Relaxed structures: GeSiO4

A uniaxial stress strained GeSiO4 along [001]. Positive strain is tensile. Indices refer to the conventional cell of the ordered crystal (C2221). On the tetragonal axes of the simpler crystal in which Si and Ge aren't told apart, [001] is of the type <001>. The atoms and the rest of the lattice relaxed, so that the only stress is the imposed one.

GeSiO4 (C2221), -1% uniaxial strain along [001], relaxed in PBE (VASP) (doubtful):
{"group": "C222_1", "cell": {"a": 7.188, "b": 7.197, "c": 7.042}, "sites": [["Ge", "4a", 0.1894, 0, 0], ["O", "8c", 0.0436, 0.1862, 0.9392], ["O", "8c", 0.1787, 0.4432, 0.7012], ["Si", "4b", 0, 0.3106, 0.75]]}

GeSiO4 (C2221), +1% uniaxial strain along [001], relaxed in PBE (VASP) (doubtful):
{"group": "C222_1", "cell": {"a": 7.175, "b": 7.184, "c": 7.184}, "sites": [["Ge", "4a", 0.1919, 0, 0], ["O", "8c", 0.0461, 0.1853, 0.9357], ["O", "8c", 0.178, 0.4414, 0.6981], ["Si", "4b", 0, 0.3085, 0.75]]}

GeSiO4 (C2221), +2% uniaxial strain along [001], relaxed in PBE (VASP):
{"group": "C222_1", "cell": {"a": 7.17, "b": 7.18, "c": 7.255}, "sites": [["Ge", "4a", 0.1932, 0, 0], ["O", "8c", 0.0475, 0.1846, 0.934], ["O", "8c", 0.1775, 0.4402, 0.6965], ["Si", "4b", 0, 0.3073, 0.75]]}

GeSiO4 (C2221), +2% uniaxial strain along [001], other dimensions held, relaxed in PBE (VASP):
{"group": "C222_1", "cell": {"a": 7.179, "b": 7.188, "c": 7.255}, "sites": [["Ge", "4a", 0.1936, 0, 0], ["O", "8c", 0.0479, 0.1843, 0.9338], ["O", "8c", 0.1772, 0.4397, 0.6962], ["Si", "4b", 0, 0.3069, 0.75]]}
